Relaxed structures: MnNiCu2

Films of MnNiCu2 with (100) faces were cut to different thicknesses. Each has the bulk's composition, and bare surfaces. The in-plane lattice was held at the bulk's, and all atoms relaxed.

The (100) surface of MnNiCu2 (I-4m2), 3.6 Å film, spin-polarized, relaxed in r2SCAN:
8
Lattice="3.6342 0 0 0 7.1427 0 0 0 14.7884" pbc="T T F"
Mn 1.817 3.784 6.277
Cu 0 1.619 6.378
Cu 1.817 6.998 6.624
Ni 0 5.456 6.878
Ni 1.817 1.885 7.911
Cu 0 3.426 8.164
Cu 1.817 5.19 8.411
Mn 0 0.213 8.511

The (100) surface of MnNiCu2 (I-4m2), 3.6 Å film, spin-polarized, relaxed in PBEsol:
8
Lattice="3.5768 0 0 0 7.1312 0 0 0 14.7884" pbc="T T F"
Cu 0 1.703 6.371
Mn 1.788 3.744 6.399
Cu 1.788 6.995 6.557
Ni 0 5.386 6.83
Ni 1.788 1.821 7.958
Cu 0 3.429 8.232
Mn 0 0.178 8.389
Cu 1.788 5.269 8.418

The (100) surface of MnNiCu2 (I-4m2), 5.4 Å film, spin-polarized, relaxed in r2SCAN:
12
Lattice="3.6342 0 0 0 7.1427 0 0 0 16.5767" pbc="T T F"
Mn 1.817 3.625 6.378
Cu 1.817 7.119 6.47
Cu 0 1.742 6.574
Ni 0 5.394 6.576
Ni 1.817 1.794 8.288
Cu 0 3.577 8.288
Cu 1.817 5.328 8.288
Mn 0 7.113 8.288
Cu 0 1.742 10.003
Ni 0 5.394 10.001
Cu 1.817 7.119 10.107
Mn 1.817 3.625 10.198

The (100) surface of MnNiCu2 (I-4m2), 5.4 Å film, spin-polarized, relaxed in PBEsol:
12
Lattice="3.5768 0 0 0 7.1312 0 0 0 16.5767" pbc="T T F"
Mn 1.788 3.617 6.435
Cu 1.788 7.109 6.494
Cu 0 1.748 6.575
Ni 0 5.372 6.6
Ni 1.788 1.78 8.288
Cu 0 3.564 8.288
Cu 1.788 5.332 8.288
Mn 0 7.116 8.288
Cu 0 1.748 10.002
Ni 0 5.372 9.976
Mn 1.788 3.617 10.142
Cu 1.788 7.109 10.083

The (100) surface of MnNiCu2 (I-4m2), 7.2 Å film, spin-polarized, relaxed in r2SCAN:
16
Lattice="3.6342 0 0 0 7.1427 0 0 0 18.3651" pbc="T T F"
Mn 1.817 3.655 6.375
Cu 0 1.719 6.545
Cu 1.817 7.096 6.47
Ni 0 5.416 6.589
Ni 1.817 1.775 8.218
Cu 0 3.574 8.227
Cu 1.817 5.356 8.311
Mn 0 7.122 8.314
Cu 1.817 0.002 10.139
Cu 0 1.784 10.054
Mn 1.817 3.551 10.051
Ni 0 5.347 10.147
Ni 1.817 1.845 11.776
Cu 1.817 5.29 11.82
Cu 0 3.525 11.895
Mn 0 0.084 11.99

The (100) surface of MnNiCu2 (I-4m2), 7.2 Å film, spin-polarized, relaxed in PBEsol:
16
Lattice="3.5768 0 0 0 7.1312 0 0 0 18.3651" pbc="T T F"
Mn 1.788 3.644 6.438
Cu 1.788 7.089 6.493
Cu 0 1.745 6.553
Ni 0 5.374 6.615
Ni 1.788 1.777 8.243
Cu 0 3.563 8.264
Cu 1.788 5.345 8.326
Mn 0 7.119 8.287
Cu 0 1.78 10.039
Mn 1.788 3.553 10.078
Ni 0 5.343 10.122
Cu 1.788 7.128 10.101
Ni 1.788 1.808 11.75
Cu 1.788 5.31 11.812
Mn 0 0.078 11.927
Cu 0 3.524 11.872
